Relaxed structures: CdHg2Se3

Superlattices of CdHg2Se3 and MgHg2Se3 were built with (001) interfaces. Each has n planes of Cd and then n of Mg, and n was varied. Indices refer to the conventional cell of the ordered crystal (C2). Each stands free: its atoms and lattice relaxed, so the two kinds of layer share one in-plane lattice. The two pure crystals are given unstrained, in the same structure.

MgCdHg4Se6 (C2), 2 + 2 superlattice, relaxed in PBEsol (VASP):
{"group": "C2", "cell": {"a": 7.216, "b": 4.241, "c": 39.126, "beta": 94.53}, "sites": [["Cd", "4c", 0.0154, 0.6175, 0.6258], ["Hg", "4c", 0.141, 0.1633, 0.2903], ["Hg", "4c", 0.1738, 0.1609, 0.5419], ["Hg", "4c", 0.1742, 0.1601, 0.0417], ["Hg", "4c", 0.2072, 0.1566, 0.7932], ["Mg", "4c", 0.0151, 0.6677, 0.8758], ["Se", "2a", 0, 0.5358, 0], ["Se", "2b", 0, 0.5365, 0.5], ["Se", "4c", 0.0341, 0.5356, 0.7518], ["Se", "4c", 0.2014, 0.2566, 0.1606], ["Se", "4c", 0.2194, 0.2429, 0.4146], ["Se", "4c", 0.2326, 0.2584, 0.9124], ["Se", "4c", 0.249, 0.7442, 0.3337]]}
